Relaxed structures: Fe3Pt4Al

In Fe3Pt4Al, every Al atom was replaced by Ga or In. Each began in the structure of Fe3Pt4Al, and the atoms and the lattice relaxed within its symmetry.

Fe3Pt4Al (Pmmm), spin-polarized, relaxed in LDA (our DFT code):
{"group": "Pmmm", "cell": {"a": 3.647, "b": 3.812, "c": 7.623}, "sites": [["Al", "1c", 0, 0, 0.5], ["Fe", "1a", 0, 0, 0], ["Fe", "2r", 0, 0.5, 0.2373], ["Pt", "1f", 0.5, 0.5, 0], ["Pt", "1h", 0.5, 0.5, 0.5], ["Pt", "2s", 0.5, 0, 0.2482]]}

Fe3Pt4Al (Pmmm), spin-polarized, relaxed in r2SCAN (our DFT code):
{"group": "Pmmm", "cell": {"a": 3.663, "b": 3.927, "c": 7.802}, "sites": [["Al", "1c", 0, 0, 0.5], ["Fe", "1a", 0, 0, 0], ["Fe", "2r", 0, 0.5, 0.2392], ["Pt", "1f", 0.5, 0.5, 0], ["Pt", "1h", 0.5, 0.5, 0.5], ["Pt", "2s", 0.5, 0, 0.2506]]}

Fe3Pt4Ga (Pmmm), spin-polarized, relaxed in LDA (our DFT code):
{"group": "Pmmm", "cell": {"a": 3.658, "b": 3.821, "c": 7.623}, "sites": [["Fe", "1a", 0, 0, 0], ["Fe", "2r", 0, 0.5, 0.237], ["Ga", "1c", 0, 0, 0.5], ["Pt", "1f", 0.5, 0.5, 0], ["Pt", "1h", 0.5, 0.5, 0.5], ["Pt", "2s", 0.5, 0, 0.2465]]}

Fe3Pt4Ga (Pmmm), spin-polarized, relaxed in r2SCAN (our DFT code):
{"group": "Pmmm", "cell": {"a": 3.688, "b": 3.926, "c": 7.804}, "sites": [["Fe", "1a", 0, 0, 0], ["Fe", "2r", 0, 0.5, 0.2387], ["Ga", "1c", 0, 0, 0.5], ["Pt", "1f", 0.5, 0.5, 0], ["Pt", "1h", 0.5, 0.5, 0.5], ["Pt", "2s", 0.5, 0, 0.2483]]}

Fe3Pt4In (Pmmm), spin-polarized, relaxed in LDA (our DFT code):
{"group": "Pmmm", "cell": {"a": 3.763, "b": 3.859, "c": 7.703}, "sites": [["Fe", "1a", 0, 0, 0], ["Fe", "2r", 0, 0.5, 0.2272], ["In", "1c", 0, 0, 0.5], ["Pt", "1f", 0.5, 0.5, 0], ["Pt", "1h", 0.5, 0.5, 0.5], ["Pt", "2s", 0.5, 0, 0.2386]]}

Fe3Pt4In (Pmmm), held on the lattice of Fe3Pt4Al, spin-polarized, relaxed in PBEsol (VASP):
{"group": "Pmmm", "cell": {"a": 3.673, "b": 3.851, "c": 7.695}, "sites": [["Fe", "1a", 0, 0, 0], ["Fe", "2r", 0, 0.5, 0.2305], ["In", "1c", 0, 0, 0.5], ["Pt", "1f", 0.5, 0.5, 0], ["Pt", "1h", 0.5, 0.5, 0.5], ["Pt", "2s", 0.5, 0, 0.2386]]}

Fe3Pt4In (Pmmm), held on the lattice of Fe3Pt4Al, spin-polarized, relaxed in LDA (our DFT code):
{"group": "Pmmm", "cell": {"a": 3.647, "b": 3.812, "c": 7.623}, "sites": [["Fe", "1a", 0, 0, 0], ["Fe", "2r", 0, 0.5, 0.2303], ["In", "1c", 0, 0, 0.5], ["Pt", "1f", 0.5, 0.5, 0], ["Pt", "1h", 0.5, 0.5, 0.5], ["Pt", "2s", 0.5, 0, 0.2385]]}

Fe3Pt4In (Pmmm), held on the lattice of Fe3Pt4Al, spin-polarized, relaxed in r2SCAN (our DFT code):
{"group": "Pmmm", "cell": {"a": 3.662, "b": 3.927, "c": 7.803}, "sites": [["Fe", "1a", 0, 0, 0], ["Fe", "2r", 0, 0.5, 0.2307], ["In", "1c", 0, 0, 0.5], ["Pt", "1f", 0.5, 0.5, 0], ["Pt", "1h", 0.5, 0.5, 0.5], ["Pt", "2s", 0.5, 0, 0.2394]]}
